Crystal record: In3GaAlAs5 (Cm)

In3GaAlAs5 was derived from In3GaAlSb5 (Cm; itself made from InSb by substitution) by replacing Sb by As.

Structure relaxed by PBE in the program VASP. Also run on that structure: LAK (VASP). Relaxed separately: the machine-learned potential SevenNet-l3i5.

Computing times, on virtual CPUs of a shared server
Method | k-points | One run
PBE (VASP) | 5×5×5 | 4.1 min on 2 CPUs
LAK (VASP) | 5×5×5 | 15 min on 4 CPUs
SevenNet-l3i5 | n/a | under 1 s on 1 CPU
One run is the wall time to compute the 10-atom cell from scratch, at fixed geometry with those k-points, plus any analysis of its bands, orbitals and charges, which differs between methods.

Monoclinic, Cm (No. 8), with a = 14.086 Å, b = 4.252 Å, c = 10.393 Å, β = 119.5°
Al 2a (0.3971, 0, 0.5919)
Ga 2a (0.8024, 0, 0.2077)
In 2a (0.0004, 0, 0.9935), 2a (0.1988, 0, 0.8056), 2a (0.6002, 0, 0.4007)
As 2a (0.2096, 0, 0.5564), 2a (0.6086, 0, 0.1498), 2a (0.9872, 0, 0.7274), 2a (0.3935, 0, 0.3491), 2a (0.8022, 0, 0.9678)

Al has 4 As at 2.48 to 2.52 Å; In has 4 As at 2.65 to 2.69 Å; Ga has 4 As at 2.49 to 2.54 Å.

Property | Method and value
Band gap (eV) | PBE gives 0.00, LAK gives 0.78
Formation energy (eV/atom) | PBE gives −0.297, SevenNet-l3i5 gives −0.306
Volume per atom (Å³) | PBE gives 27.08, SevenNet-l3i5 gives 27.19
Bulk modulus (GPa) | SevenNet-l3i5 gives 54
Harmonic-mean electron mass (m_e) | LAK gives 0.055
Harmonic-mean hole mass (m_e) | LAK gives 0.13

It has no band gap in PBE.

At 0 K, SevenNet-l3i5 finds no imaginary vibration in a supercell of 80 atoms.